Relaxed structures: La2MnRh3Sb4

In La2MnRh3Sb4, one Rh atom in 9 (5-fold site) was replaced by Co, Pd or Ag. All runs used one cell of 30 atoms, in which the atoms and the lattice relaxed.

La2MnRh3Sb4 (C222), spin-polarized, relaxed in r2SCAN:
{"group": "C222", "cell": {"a": 6.447, "b": 6.458, "c": 10.68}, "sites": [["La", "4k", 0.25, 0.25, 0.2533], ["Mn", "2a", 0, 0, 0], ["Rh", "2b", 0, 0.5, 0], ["Rh", "4k", 0.25, 0.25, 0.6182], ["Sb", "2c", 0, 0.5, 0.5], ["Sb", "2d", 0, 0, 0.5], ["Sb", "4k", 0.25, 0.25, 0.8637]]}

La2MnRh3Sb4 (C222), spin-polarized, relaxed in PBEsol:
{"group": "C222", "cell": {"a": 6.379, "b": 6.39, "c": 10.512}, "sites": [["La", "4k", 0.25, 0.25, 0.7498], ["Mn", "2a", 0, 0, 0], ["Rh", "2b", 0, 0.5, 0], ["Rh", "4k", 0.25, 0.25, 0.3789], ["Sb", "2c", 0, 0.5, 0.5], ["Sb", "2d", 0, 0, 0.5], ["Sb", "4k", 0.25, 0.25, 0.1328]]}

Co substituting for Rh (5-fold site) in La2MnRh3Sb4 (C222), 1 in 9, spin-polarized, relaxed in r2SCAN:
30
Lattice="4.5534 4.5471 0 -4.5644 9.1052 0 0 0 10.6213" pbc="T T T"
Rh -2.284 6.828 0.011
Mn -0.007 9.102 0.002
Sb 2.275 4.549 1.433
Sb -2.283 9.106 1.455
Sb 2.269 9.097 1.455
La -0.002 2.275 2.701
La 0.005 6.812 2.707
La -0.019 11.391 2.707
Rh -2.276 4.545 4.073
Rh 2.275 4.549 4.064
Rh -2.292 9.111 4.073
Sb -0.003 0.041 5.346
Sb 0 4.51 5.346
Sb -2.284 6.828 5.322
Sb -0.007 9.102 5.319
Sb 2.236 2.278 5.35
Sb 2.314 6.82 5.35
Co -0.002 2.275 6.489
Rh 0.003 6.817 6.578
Rh -0.018 11.386 6.578
La 2.275 4.549 7.923
La -2.271 9.088 7.935
La 2.256 9.115 7.935
Sb -0.002 2.275 8.99
Sb 0.017 6.794 9.209
Sb -0.032 11.409 9.209
Mn 0.013 0.115 10.605
Rh 2.177 2.265 10.587
Mn -0.017 4.436 10.605
Rh 2.373 6.833 10.587

Co substituting for Rh (5-fold site) in La2MnRh3Sb4 (C222), 1 in 9, spin-polarized, relaxed in PBEsol:
30
Lattice="4.5093 4.5052 0 -4.5024 9.0035 0 0 0 10.4496" pbc="T T T"
Rh -2.25 6.753 0.011
Mn 0.005 9.006 0.001
Sb 2.256 4.504 1.373
Sb -2.244 9.011 1.393
Sb 2.253 9.001 1.393
La 0.001 2.251 2.622
La 0.014 6.739 2.63
La -0.005 11.273 2.63
Rh -2.243 4.492 3.977
Rh 2.256 4.504 3.97
Rh -2.257 9.014 3.977
Sb -2.25 6.753 5.235
Sb 0.005 9.006 5.232
Sb -0.004 0.043 5.265
Sb 2.211 2.257 5.268
Sb 0.006 4.459 5.265
Sb 2.3 6.751 5.268
Co 0.001 2.251 6.411
Rh 0.013 6.744 6.501
Rh -0.004 11.267 6.501
La 2.256 4.504 7.829
La -2.235 8.994 7.838
La 2.244 9.018 7.838
Sb 0.001 2.251 8.888
Sb 0.022 6.728 9.094
Sb -0.013 11.283 9.094
Mn 0.013 0.09 10.429
Rh 2.177 2.248 10.417
Mn -0.011 4.413 10.429
Rh 2.335 6.76 10.417

Pd substituting for Rh (5-fold site) in La2MnRh3Sb4 (C222), 1 in 9, spin-polarized, relaxed in r2SCAN:
30
Lattice="4.5559 4.5583 0 -4.5729 9.1337 0 0 0 10.7281" pbc="T T T"
Mn 0.003 4.651 0.004
Rh 2.195 6.835 0.011
Mn -0.011 9.128 0
Rh -2.218 11.421 0.011
Mn -0.026 13.605 0.004
Sb -2.284 4.569 1.459
Sb 2.275 4.561 1.47
Sb -2.295 9.129 1.459
La -0.003 2.282 2.668
La -0.014 6.857 2.704
La -0.009 11.399 2.704
Rh -2.283 4.563 4.081
Rh 2.275 4.561 4.086
Rh -2.296 9.135 4.081
Sb -2.289 6.849 5.342
Sb -0.011 9.128 5.345
Sb -0.006 4.577 5.355
Sb 2.261 6.844 5.355
Sb -2.283 11.412 5.355
Sb -0.017 13.679 5.355
Rh -0.016 6.854 6.625
Rh -0.007 11.402 6.625
Pd -0.003 2.282 6.765
La -2.282 4.562 7.999
La 2.275 4.561 8.016
La -2.297 9.135 7.999
Sb -0.034 6.877 9.235
Sb 0.011 11.379 9.235
Sb -0.003 2.282 9.399
Rh -2.289 6.849 10.718

Pd substituting for Rh (5-fold site) in La2MnRh3Sb4 (C222), 1 in 9, spin-polarized, relaxed in PBEsol:
30
Lattice="4.5178 4.5205 0 -4.5181 9.0413 0 0 0 10.5376" pbc="T T T"
Mn 0.005 4.588 0.001
Rh 2.2 6.779 0.008
Mn 0 9.041 0
Rh -2.2 11.303 0.008
Mn -0.005 13.495 0.001
Sb -2.257 4.524 1.392
Sb 2.259 4.521 1.399
Sb -2.261 9.038 1.392
La 0 2.26 2.598
La -0.006 6.791 2.625
La 0.005 11.291 2.625
Rh -2.252 4.515 3.981
Rh 2.259 4.521 3.985
Rh -2.266 9.047 3.981
Sb -2.259 6.781 5.247
Sb 0 9.041 5.249
Sb 0.001 4.531 5.263
Sb 2.251 6.781 5.261
Sb -2.251 11.301 5.261
Sb -0.001 13.552 5.263
Rh -0.005 6.788 6.536
Rh 0.005 11.294 6.536
Pd 0 2.26 6.66
La -2.257 4.521 7.893
La 2.259 4.521 7.91
La -2.261 9.041 7.893
Sb -0.021 6.807 9.117
Sb 0.02 11.276 9.117
Sb 0 2.26 9.258
Rh -2.259 6.781 10.53

Ag substituting for Rh (5-fold site) in La2MnRh3Sb4 (C222), 1 in 9, spin-polarized, relaxed in r2SCAN:
30
Lattice="4.5755 4.5834 0 -4.5855 9.1769 0 0 0 10.7368" pbc="T T T"
Mn -0.004 4.768 0.015
Rh 2.119 6.876 0.025
Rh -2.132 11.471 0.025
Mn -0.01 13.579 0.015
Sb -2.295 4.6 1.461
Sb 2.286 4.585 1.462
Sb -2.294 9.164 1.461
La -0.002 2.293 2.627
La -0.013 6.9 2.693
La -0.001 11.447 2.693
Rh 2.286 4.585 4.075
Rh -2.291 9.171 4.087
Rh 2.278 9.176 4.087
Sb -0.003 4.63 5.332
Sb -2.294 6.882 5.33
Sb 2.245 6.878 5.328
Sb -0.007 9.174 5.338
Sb -2.259 11.469 5.328
Sb -0.011 13.717 5.332
Rh -0.024 6.902 6.61
Rh 0.011 11.445 6.61
Ag -0.002 2.293 6.929
La 2.286 4.585 8.031
La -2.292 9.171 7.991
La 2.279 9.176 7.991
Sb -0.055 6.941 9.209
Sb 0.042 11.406 9.209
Sb -0.002 2.293 9.585
Rh -2.294 6.882 10.708
Mn -0.007 9.174 10.731

Ag substituting for Rh (5-fold site) in La2MnRh3Sb4 (C222), 1 in 9, spin-polarized, relaxed in PBEsol:
30
Lattice="4.5309 4.5329 0 -4.5392 9.0741 0 0 0 10.5574" pbc="T T T"
Mn -0.017 4.687 0.009
Rh 2.126 6.821 0.017
Rh -2.137 11.322 0.017
Mn 0.006 13.455 0.009
Sb 2.264 4.534 1.379
Sb -2.275 4.554 1.401
Sb -2.267 9.056 1.401
La -0.001 2.268 2.565
La -0.01 6.818 2.621
La -0.001 11.324 2.621
Rh 2.264 4.534 3.969
Rh -2.272 9.073 3.992
Rh 2.26 9.07 3.992
Sb 0 4.567 5.242
Sb -2.271 6.805 5.244
Sb 2.233 6.799 5.241
Sb -0.006 9.071 5.249
Sb -2.244 11.343 5.241
Sb -0.011 13.576 5.242
Rh -0.018 6.818 6.53
Rh 0.007 11.325 6.53
Ag -0.001 2.268 6.82
La -2.272 4.542 7.897
La 2.264 4.534 7.943
La -2.27 9.068 7.897
Sb -0.051 6.859 9.101
Sb 0.04 11.284 9.101
Sb -0.001 2.268 9.444
Rh -2.271 6.805 10.536
Mn -0.006 9.071 10.552
